Relaxed structures: Ti4AuC2Sb

Films of Ti4AuC2Sb with (11-20) faces were cut to different thicknesses. Each has the bulk's composition, and bare surfaces. Indices refer to the conventional cell of the ordered crystal (P-6m2). The in-plane lattice was held at the bulk's, and all atoms relaxed.

Ti4AuC2Sb (P-6m2), relaxed in PBEsol:
{"group": "P-6m2", "cell": {"a": 3.116, "c": 13.336}, "sites": [["Au", "1e", "2/3", "1/3", 0], ["C", "2h", "1/3", "2/3", 0.2484], ["Sb", "1b", 0, 0, 0.5], ["Ti", "2g", 0, 0, 0.1643], ["Ti", "2i", "2/3", "1/3", 0.3328]]}

The (11-20) surface of Ti4AuC2Sb (P-6m2), 4.7 Å film, relaxed in r2SCAN:
24
Lattice="13.3973 0 0 0 5.4515 0 0 0 16.1156" pbc="T T F"
Sb 6.699 1.362 6.029
Au 0 2.602 6.387
Ti 2.183 0.711 6.641
Ti 11.215 0.711 6.641
Ti 4.347 2.805 6.582
Ti 9.05 2.805 6.582
C 3.332 4.535 6.595
C 10.066 4.535 6.595
Ti 4.551 0.016 8.058
Ti 8.846 0.016 8.058
C 3.28 1.776 8.058
C 10.118 1.776 8.058
Ti 2.143 3.637 8.058
Sb 6.699 3.608 8.058
Ti 11.255 3.637 8.058
Au 0 5.367 8.058
Ti 2.183 0.711 9.475
Ti 11.215 0.711 9.475
Ti 4.347 2.805 9.533
Ti 9.05 2.805 9.533
C 3.332 4.535 9.52
C 10.066 4.535 9.52
Au 0 2.602 9.729
Sb 6.699 1.362 10.087

The (11-20) surface of Ti4AuC2Sb (P-6m2), 4.7 Å film, relaxed in PBEsol:
24
Lattice="13.3365 0 0 0 5.3962 0 0 0 16.1156" pbc="T T F"
Sb 6.668 1.257 6.1
Au 0 2.593 6.511
Ti 4.357 2.771 6.587
Ti 8.979 2.771 6.587
C 3.35 4.499 6.598
C 9.987 4.499 6.598
Ti 2.194 0.722 6.66
Ti 11.142 0.722 6.66
Ti 4.557 0.033 8.058
Ti 8.78 0.033 8.058
C 3.298 1.765 8.058
C 10.038 1.765 8.058
Ti 2.171 3.606 8.058
Sb 6.668 3.561 8.058
Ti 11.165 3.606 8.058
Au 0 5.324 8.058
Ti 2.194 0.722 9.456
Ti 11.142 0.722 9.456
Ti 4.357 2.771 9.528
Ti 8.979 2.771 9.528
C 3.35 4.499 9.517
C 9.987 4.499 9.517
Au 0 2.593 9.605
Sb 6.668 1.257 10.015

The (11-20) surface of Ti4AuC2Sb (P-6m2), 6.2 Å film, relaxed in r2SCAN:
32
Lattice="13.3973 0 0 0 5.4515 0 0 0 17.6735" pbc="T T F"
Sb 6.699 1.286 5.975
Ti 4.397 2.839 6.499
Ti 9 2.839 6.499
Ti 2.278 0.75 6.601
Ti 11.119 0.75 6.601
C 3.394 4.56 6.605
C 10.003 4.56 6.605
Au 0 2.394 7.219
Au 0 5.163 7.586
Sb 6.699 3.631 7.844
Ti 4.583 0.049 8.009
Ti 8.814 0.049 8.009
C 3.422 1.856 7.997
C 9.976 1.856 7.997
Ti 2.282 3.698 8.139
Ti 11.115 3.698 8.139
Ti 2.282 0.972 9.534
Ti 11.115 0.972 9.534
Ti 4.583 2.774 9.664
Ti 8.814 2.774 9.664
C 3.422 4.582 9.676
C 9.976 4.582 9.676
Sb 6.699 0.905 9.829
Au 0 2.438 10.087
Au 0 5.119 10.454
C 3.394 1.835 11.069
C 10.003 1.835 11.069
Ti 2.278 3.475 11.073
Ti 11.119 3.475 11.073
Ti 4.397 0.113 11.175
Ti 9 0.113 11.175
Sb 6.699 4.012 11.698

The (11-20) surface of Ti4AuC2Sb (P-6m2), 6.2 Å film, relaxed in PBEsol:
32
Lattice="13.3365 0 0 0 5.3962 0 0 0 17.6735" pbc="T T F"
Sb 6.668 1.19 6.088
Ti 4.402 2.811 6.538
Ti 8.935 2.811 6.538
Ti 2.27 0.762 6.618
Ti 11.066 0.762 6.618
C 3.374 4.517 6.611
C 9.963 4.517 6.611
Au 0 2.354 7.277
Au 0 5.094 7.569
Sb 6.668 3.62 7.871
Ti 4.553 0.059 8.021
Ti 8.784 0.059 8.021
C 3.402 1.846 8.012
C 9.934 1.846 8.012
Ti 2.27 3.662 8.138
Ti 11.067 3.662 8.138
Ti 2.27 0.964 9.536
Ti 11.067 0.964 9.536
Ti 4.553 2.757 9.652
Ti 8.784 2.757 9.652
C 3.402 4.544 9.661
C 9.934 4.544 9.661
Sb 6.668 0.922 9.802
Au 0 2.396 10.105
Au 0 5.052 10.396
Ti 4.402 0.113 11.135
Ti 8.935 0.113 11.135
C 3.374 1.819 11.063
C 9.963 1.819 11.063
Ti 2.27 3.46 11.056
Ti 11.066 3.46 11.056
Sb 6.668 3.888 11.586

The (11-20) surface of Ti4AuC2Sb (P-6m2), 7.8 Å film, relaxed in r2SCAN:
40
Lattice="13.3973 0 0 0 5.4515 0 0 0 19.2313" pbc="T T F"
Sb 6.699 1.443 5.782
Au 0 2.727 6.442
Ti 4.308 2.839 6.485
Ti 9.089 2.839 6.485
C 3.249 4.545 6.61
C 10.148 4.545 6.61
Ti 2.061 0.732 6.729
Ti 11.337 0.732 6.729
Sb 6.699 3.642 7.739
Ti 4.524 0.003 7.962
Ti 8.874 0.003 7.962
C 3.353 1.797 7.99
C 10.044 1.797 7.99
Ti 2.192 3.611 8.136
Ti 11.205 3.611 8.136
Au 0 5.311 8.189
Ti 2.307 0.879 9.616
Sb 6.699 0.862 9.616
Ti 11.09 0.879 9.616
Au 0 2.531 9.616
Ti 4.518 2.695 9.616
Ti 8.879 2.695 9.616
C 3.436 4.525 9.616
C 9.961 4.525 9.616
Au 0 5.311 11.043
Ti 2.192 3.611 11.095
Ti 11.205 3.611 11.095
C 3.353 1.797 11.241
C 10.044 1.797 11.241
Ti 4.524 0.003 11.27
Ti 8.874 0.003 11.27
Sb 6.699 3.642 11.493
Ti 2.061 0.732 12.503
Ti 11.337 0.732 12.503
C 3.249 4.545 12.621
C 10.148 4.545 12.621
Ti 4.308 2.839 12.747
Ti 9.089 2.839 12.747
Au 0 2.727 12.789
Sb 6.699 1.443 13.449

The (11-20) surface of Ti4AuC2Sb (P-6m2), 7.8 Å film, relaxed in PBEsol:
40
Lattice="13.3365 0 0 0 5.3962 0 0 0 19.2313" pbc="T T F"
Sb 6.668 1.294 5.926
Ti 4.312 2.791 6.526
Ti 9.024 2.791 6.526
Au 0 2.742 6.556
C 3.251 4.499 6.625
C 10.086 4.499 6.625
Ti 2.061 0.735 6.756
Ti 11.275 0.735 6.756
Sb 6.668 3.605 7.774
Ti 4.512 0.016 7.972
Ti 8.824 0.016 7.972
C 3.339 1.785 8.016
C 9.998 1.785 8.016
Ti 2.194 3.583 8.139
Ti 11.142 3.583 8.139
Au 0 5.271 8.201
Ti 2.296 0.872 9.616
Sb 6.668 0.866 9.616
Ti 11.041 0.872 9.616
Au 0 2.519 9.616
Ti 4.499 2.683 9.616
Ti 8.838 2.683 9.616
C 3.425 4.49 9.616
C 9.912 4.49 9.616
Au 0 5.271 11.031
Ti 2.194 3.583 11.093
Ti 11.142 3.583 11.093
C 3.339 1.785 11.215
C 9.998 1.785 11.215
Ti 4.512 0.016 11.259
Ti 8.824 0.016 11.259
Sb 6.668 3.605 11.457
Ti 2.061 0.735 12.475
Ti 11.275 0.735 12.475
C 3.251 4.499 12.606
C 10.086 4.499 12.606
Au 0 2.742 12.675
Ti 4.312 2.791 12.706
Ti 9.024 2.791 12.706
Sb 6.668 1.294 13.305
